Orthorhombic Al3GaSb3Bi from first principles

This crystal was modelled from Ga4Sb3Bi (Pmm2; itself made from GaSb by substitution) by replacing 75% of the Ga by Al in an ordered pattern.

How was it computed?
PBEsol: plane-wave DFT (VASP), gave the structure
PET-MAD-S 1.6: machine-learned potential, relaxed for itself
PBE+D3(BJ): plane-wave DFT (GPAW), at the PBEsol geometry

Computing times, on virtual CPUs of a shared server
Method | k-points | One run
PBEsol (VASP) | 6×3×4 | not given
PBE+D3(BJ) (GPAW) | 6×3×4 | 4.2 min on 2 CPUs
PET-MAD-S 1.6 | n/a | under 1 s on 1 CPU
One run is the wall time to compute the 8-atom cell from scratch, at fixed geometry with those k-points, plus any analysis of its bands, orbitals and charges, which differs between methods.

Spin-orbit coupling is left out of the properties listed below, though the crystal holds Bi.

Where are the atoms?
The crystal is orthorhombic, Pmm2 (No. 25), with a = 4.388 Å, b = 8.779 Å, c = 6.181 Å. Its sites are Al 1a (0, 0, 0.991), 2h (1/2, 0.256, 0.503); Ga 1b (0, 1/2, 0.003); Sb 2g (0, 0.254, 0.751), 1d (1/2, 1/2, 0.247); Bi 1c (1/2, 0, 0.252). Ga has 4 Sb at 2.66 Å.

What does the calculation predict?
Property | Method and value
Band gap (eV) | PBEsol gives 0.39, PBE+D3(BJ) gives 0.49
Formation energy (eV/atom) | PBEsol gives −0.051, PET-MAD-S 1.6 gives −0.185
Volume per atom (Å³) | PBEsol gives 29.76, PET-MAD-S 1.6 gives 30.07
Bulk modulus (GPa) | PBEsol gives 51, PET-MAD-S 1.6 gives 49
Harmonic-mean electron mass (m_e) | PBEsol gives 0.113, PBE+D3(BJ) gives 0.120
Harmonic-mean hole mass (m_e) | PBEsol gives 0.09, PBE+D3(BJ) gives 0.10
Shear modulus (GPa) | PBEsol gives 28, PET-MAD-S 1.6 gives 26

In PBEsol the gap is indirect; the valence edge is mainly Sb p and Bi p.

What is known of its stability?
At 0 K, PBEsol finds no imaginary vibration at the zone centre. Its PBEsol energy of mixing from Ga4Sb3Bi and Al4Sb3Bi in the Pmm2 structure is +5 meV/atom.